Relaxed structures: ZrTi4Nb3N8

In ZrTi4Nb3N8 at 10 GPa, every Ti atom was replaced by Al, V, Cr or Hf. Each began in the structure of ZrTi4Nb3N8, and the atoms and the lattice relaxed at 10 GPa within its symmetry.

ZrTi4Nb3N8 (R3m), at 10 GPa, relaxed in LDA:
{"group": "R3m", "cell": {"a": 2.994, "c": 59.19}, "sites": [["N", "3a", 0, 0, 0.0643], ["N", "3a", 0, 0, 0.186], ["N", "3a", 0, 0, 0.3123], ["N", "3a", 0, 0, 0.4411], ["N", "3a", 0, 0, 0.5631], ["N", "3a", 0, 0, 0.6846], ["N", "3a", 0, 0, 0.8135], ["N", "3a", 0, 0, 0.9352], ["Nb", "3a", 0, 0, 0.6238], ["Nb", "3a", 0, 0, 0.7525], ["Nb", "3a", 0, 0, 0.8745], ["Ti", "3a", 0, 0, 0.1267], ["Ti", "3a", 0, 0, 0.2493], ["Ti", "3a", 0, 0, 0.5001], ["Ti", "3a", 0, 0, 0.9986], ["Zr", "3a", 0, 0, 0.3745]]}

ZrAl4Nb3N8 (R3m), at 10 GPa, relaxed in LDA:
{"group": "R3m", "cell": {"a": 2.882, "c": 60.769}, "sites": [["Al", "3a", 0, 0, 0.0008], ["Al", "3a", 0, 0, 0.5011], ["Al", "3a", 0, 0, 0.7511], ["Al", "3a", 0, 0, 0.872], ["N", "3a", 0, 0, 0.0664], ["N", "3a", 0, 0, 0.1866], ["N", "3a", 0, 0, 0.3164], ["N", "3a", 0, 0, 0.4359], ["N", "3a", 0, 0, 0.5568], ["N", "3a", 0, 0, 0.6859], ["N", "3a", 0, 0, 0.8165], ["N", "3a", 0, 0, 0.9356], ["Nb", "3a", 0, 0, 0.1262], ["Nb", "3a", 0, 0, 0.2472], ["Nb", "3a", 0, 0, 0.3761], ["Zr", "3a", 0, 0, 0.6253]]}

ZrV4Nb3N8 (R3m), at 10 GPa, relaxed in LDA:
{"group": "R3m", "cell": {"a": 2.965, "c": 57.95}, "sites": [["N", "3a", 0, 0, 0.0656], ["N", "3a", 0, 0, 0.1861], ["N", "3a", 0, 0, 0.3163], ["N", "3a", 0, 0, 0.4368], ["N", "3a", 0, 0, 0.5572], ["N", "3a", 0, 0, 0.6878], ["N", "3a", 0, 0, 0.8149], ["N", "3a", 0, 0, 0.9356], ["Nb", "3a", 0, 0, 0.1258], ["Nb", "3a", 0, 0, 0.2467], ["Nb", "3a", 0, 0, 0.3766], ["V", "3a", 0, 0, 0.0015], ["V", "3a", 0, 0, 0.5007], ["V", "3a", 0, 0, 0.751], ["V", "3a", 0, 0, 0.8716], ["Zr", "3a", 0, 0, 0.6259]]}

ZrCr4Nb3N8 (R3m), at 10 GPa, spin-polarized, relaxed in LDA:
{"group": "R3m", "cell": {"a": 3.008, "c": 55.736}, "sites": [["Cr", "3a", 0, 0, 0.1272], ["Cr", "3a", 0, 0, 0.2517], ["Cr", "3a", 0, 0, 0.5024], ["Cr", "3a", 0, 0, 0.9992], ["N", "3a", 0, 0, 0.0647], ["N", "3a", 0, 0, 0.1843], ["N", "3a", 0, 0, 0.3114], ["N", "3a", 0, 0, 0.4438], ["N", "3a", 0, 0, 0.5624], ["N", "3a", 0, 0, 0.6824], ["N", "3a", 0, 0, 0.814], ["N", "3a", 0, 0, 0.933], ["Nb", "3a", 0, 0, 0.6225], ["Nb", "3a", 0, 0, 0.7545], ["Nb", "3a", 0, 0, 0.8733], ["Zr", "3a", 0, 0, 0.3734]]}

ZrHf4Nb3N8 (R3m), at 10 GPa, relaxed in LDA:
{"group": "R3m", "cell": {"a": 3.105, "c": 60.76}, "sites": [["Hf", "3a", 0, 0, 0.1247], ["Hf", "3a", 0, 0, 0.2499], ["Hf", "3a", 0, 0, 0.5009], ["Hf", "3a", 0, 0, 0.999], ["N", "3a", 0, 0, 0.0635], ["N", "3a", 0, 0, 0.1878], ["N", "3a", 0, 0, 0.312], ["N", "3a", 0, 0, 0.4377], ["N", "3a", 0, 0, 0.5627], ["N", "3a", 0, 0, 0.6866], ["N", "3a", 0, 0, 0.8128], ["N", "3a", 0, 0, 0.937], ["Nb", "3a", 0, 0, 0.6246], ["Nb", "3a", 0, 0, 0.7503], ["Nb", "3a", 0, 0, 0.8751], ["Zr", "3a", 0, 0, 0.3755]]}

ZrHf4Nb3N8 (R3m), at 10 GPa, relaxed in r2SCAN:
{"group": "R3m", "cell": {"a": 3.146, "c": 61.468}, "sites": [["Hf", "3a", 0, 0, 0.001], ["Hf", "3a", 0, 0, 0.499], ["Hf", "3a", 0, 0, 0.7501], ["Hf", "3a", 0, 0, 0.8755], ["N", "3a", 0, 0, 0.0633], ["N", "3a", 0, 0, 0.1872], ["N", "3a", 0, 0, 0.3134], ["N", "3a", 0, 0, 0.437], ["N", "3a", 0, 0, 0.562], ["N", "3a", 0, 0, 0.6876], ["N", "3a", 0, 0, 0.8127], ["N", "3a", 0, 0, 0.9367], ["Nb", "3a", 0, 0, 0.125], ["Nb", "3a", 0, 0, 0.2497], ["Nb", "3a", 0, 0, 0.3753], ["Zr", "3a", 0, 0, 0.6243]]}
